Orthorhombic AuCu3Sn4 from first principles

The starting structure is that of SnCu (P6_3/mmc), with 1/4 of the Cu replaced by Au in one ordered arrangement.

How was it computed?
Structure relaxed by PBEsol in the program VASP. Relaxed separately: the machine-learned potential PET-OMat-S.

Computing times, on virtual CPUs of a shared server
Method | k-points | One run
PBEsol (VASP) | 4×4×6 | 3.7 min on 8 CPUs
LAK (VASP) | 4×4×6 | 8 min on 12 CPUs
PET-OMat-S | n/a | under 1 s on 1 CPU
One run is the wall time to compute the 16-atom cell from scratch, at fixed geometry with those k-points, plus any analysis of its bands, orbitals and charges, which differs between methods.

The density of states is a broadened average over interpolated bands, and can be 20% or more from the value at the Fermi level itself. PBEsol: This metal's shear constants change too much with the k-mesh or smearing to give. The k-mesh alone can make changes of about 3% in the density of states, so its trend here is hardly resolved.

Where are the atoms?
The crystal is orthorhombic (Cmce). Its primitive cell in fractional coordinates:
a, b, c = 8.378, 8.378, 5.142 Å; α, β, γ = 90°, 90°, 120.41°
Cu 0 0 0.5
Cu 0.5 0.5 0
Cu 0 0.5 0
Cu 0 0.5 0.5
Cu 0.5 0 0
Cu 0.5 0 0.5
Sn 0.6603 0.8397 0.25
Sn 0.8293 0.1707 0.7357
Sn 0.1603 0.3397 0.25
Sn 0.3293 0.6707 0.7643
Sn 0.6707 0.3293 0.2357
Sn 0.8397 0.6603 0.75
Sn 0.1707 0.8293 0.2643
Sn 0.3397 0.1603 0.75
Au 0 0 0
Au 0.5 0.5 0.5

What is known of its stability?
At 0 K, PET-OMat-S finds no imaginary vibration in a supercell of 32 atoms.

What does the calculation predict?
Property | PBEsol | PET-OMat-S
Formation energy (eV/atom) | −0.103 | −0.067
Bulk modulus (GPa) | 90 | 70
Density of states within 0.4 eV of E_F (states/eV per atom) | 0.31 | n/a

With 6×6×8 k-points in place of 4×4×6, PBEsol gives a density of states within 0.4 eV of E_F of 0.34 states/eV per atom.